Relaxed structures: TiTaCo6

A uniaxial stress strained TiTaCo6 along [100]. Positive strain is tensile. The atoms and the rest of the lattice relaxed, so that the only stress is the imposed one.

TiTaCo6 (P4/mmm), relaxed in RPBE (GPAW):
{"group": "P4/mmm", "cell": {"a": 3.641, "c": 7.26}, "sites": [["Co", "1c", 0.5, 0.5, 0], ["Co", "1d", 0.5, 0.5, 0.5], ["Co", "4i", 0, 0.5, 0.2534], ["Ta", "1a", 0, 0, 0], ["Ti", "1b", 0, 0, 0.5]]}

TiTaCo6 (P4/mmm), +1.2% uniaxial strain along [100], relaxed in LDA (VASP):
{"group": "Pmmm", "cell": {"a": 3.515, "b": 3.573, "c": 7.002}, "sites": [["Co", "1f", 0.5, 0.5, 0], ["Co", "1h", 0.5, 0.5, 0.5], ["Co", "2r", 0, 0.5, 0.2549], ["Co", "2s", 0.5, 0, 0.2552], ["Ta", "1a", 0, 0, 0], ["Ti", "1c", 0, 0, 0.5]]}

TiTaCo6 (P4/mmm), +1.2% uniaxial strain along [100], relaxed in RPBE (GPAW):
{"group": "Pmmm", "cell": {"a": 3.626, "b": 3.684, "c": 7.23}, "sites": [["Co", "1f", 0.5, 0.5, 0], ["Co", "1h", 0.5, 0.5, 0.5], ["Co", "2r", 0, 0.5, 0.2533], ["Co", "2s", 0.5, 0, 0.2535], ["Ta", "1a", 0, 0, 0], ["Ti", "1c", 0, 0, 0.5]]}

TiTaCo6 (P4/mmm), +2.4% uniaxial strain along [100], relaxed in LDA (VASP):
{"group": "Pmmm", "cell": {"a": 3.501, "b": 3.615, "c": 6.975}, "sites": [["Co", "1f", 0.5, 0.5, 0], ["Co", "1h", 0.5, 0.5, 0.5], ["Co", "2r", 0, 0.5, 0.2548], ["Co", "2s", 0.5, 0, 0.2553], ["Ta", "1a", 0, 0, 0], ["Ti", "1c", 0, 0, 0.5]]}

TiTaCo6 (P4/mmm), +2.4% uniaxial strain along [100], relaxed in RPBE (GPAW):
{"group": "Pmmm", "cell": {"a": 3.612, "b": 3.728, "c": 7.203}, "sites": [["Co", "1f", 0.5, 0.5, 0], ["Co", "1h", 0.5, 0.5, 0.5], ["Co", "2r", 0, 0.5, 0.2533], ["Co", "2s", 0.5, 0, 0.2537], ["Ta", "1a", 0, 0, 0], ["Ti", "1c", 0, 0, 0.5]]}

TiTaCo6 (P4/mmm), +3.6% uniaxial strain along [100], relaxed in LDA (VASP):
{"group": "Pmmm", "cell": {"a": 3.488, "b": 3.657, "c": 6.949}, "sites": [["Co", "1f", 0.5, 0.5, 0], ["Co", "1h", 0.5, 0.5, 0.5], ["Co", "2r", 0, 0.5, 0.2548], ["Co", "2s", 0.5, 0, 0.2555], ["Ta", "1a", 0, 0, 0], ["Ti", "1c", 0, 0, 0.5]]}

TiTaCo6 (P4/mmm), +3.6% uniaxial strain along [100], relaxed in RPBE (GPAW):
{"group": "Pmmm", "cell": {"a": 3.599, "b": 3.772, "c": 7.177}, "sites": [["Co", "1f", 0.5, 0.5, 0], ["Co", "1h", 0.5, 0.5, 0.5], ["Co", "2r", 0, 0.5, 0.2532], ["Co", "2s", 0.5, 0, 0.2538], ["Ta", "1a", 0, 0, 0], ["Ti", "1c", 0, 0, 0.5]]}

TiTaCo6 (P4/mmm), +3.6% uniaxial strain along [100], other dimensions held, relaxed in LDA (VASP):
{"group": "Pmmm", "cell": {"a": 3.53, "b": 3.657, "c": 7.03}, "sites": [["Co", "1f", 0.5, 0.5, 0], ["Co", "1h", 0.5, 0.5, 0.5], ["Co", "2r", 0, 0.5, 0.2544], ["Co", "2s", 0.5, 0, 0.2549], ["Ta", "1a", 0, 0, 0], ["Ti", "1c", 0, 0, 0.5]]}

TiTaCo6 (P4/mmm), +3.6% uniaxial strain along [100], other dimensions held, relaxed in RPBE (GPAW):
{"group": "Pmmm", "cell": {"a": 3.641, "b": 3.772, "c": 7.259}, "sites": [["Co", "1f", 0.5, 0.5, 0], ["Co", "1h", 0.5, 0.5, 0.5], ["Co", "2r", 0, 0.5, 0.2527], ["Co", "2s", 0.5, 0, 0.2532], ["Ta", "1a", 0, 0, 0], ["Ti", "1c", 0, 0, 0.5]]}
